Computed properties of HfSi2CGe2 (Cm)

HfSi2CGe2 was built from SnSi2CGe2 (Cm; itself made from SiGe by substitution) by replacing Sn by Hf.

How was it computed?
VASP relaxed the cell in r2SCAN, with PBE PAW potentials (C, Si, Ge_d, Hf_pv), a 520 eV cutoff, Gaussian smearing of 0.1 eV. A copy was also relaxed with PBE (VASP) and the machine-learned potential PET-OMAD-S.

Computing times, on virtual CPUs of a shared server
Method | k-points | One run
r2SCAN (VASP) | 10×10×7 | not given
r2SCAN (GPAW) | 10×10×7 | 7.9 min on 8 CPUs
PBE (VASP) | 10×10×7 | not given
PET-OMAD-S | n/a | under 1 s on 1 CPU
One run is the wall time to compute the 6-atom cell from scratch, at fixed geometry with those k-points, plus any analysis of its bands, orbitals and charges, which differs between methods.

The cell's proportions changed by 28% as it relaxed. A machine-learned potential finds that this structure, once disturbed, distorts and gains at least 45 meV per atom. The density of states is a broadened average over interpolated bands, and can be 20% or more from the value at the Fermi level itself. In a related crystal, the density of states at E_F still moved on a denser k-mesh. The formation energy's elemental references include diamond-cubic C.

Where are the atoms?
{"space_group": "Cm (No. 8)", "abc_angstrom": [13.202, 3.094, 5.799], "angles": [90, 115.65, 90], "sites": [["C", "2a", 0.5212, 0, 0.7848], ["Si", "2a", 0.0008, 0, 0.938], ["Si", "2a", 0.6383, 0, 0.6926], ["Ge", "2a", 0.146, 0, 0.3766], ["Ge", "2a", 0.8328, 0, 0.0176], ["Hf", "2a", 0.3609, 0, 0.4403]]}

What does the calculation predict?
Formation energy (eV/atom): r2SCAN gives 0.148, PBE gives 0.156, PET-OMAD-S gives 0.140
Volume per atom (Å³): r2SCAN gives 17.80, PBE gives 18.16, PET-OMAD-S gives 17.60
Density of states at E_F (states/eV per atom): r2SCAN gives 0.33, PBE gives 0.35

It has no band gap in r2SCAN.

What is known of its stability?
At 0 K, PET-OMAD-S finds almost no stiffness against one strain. In r2SCAN it is unstable against its elements.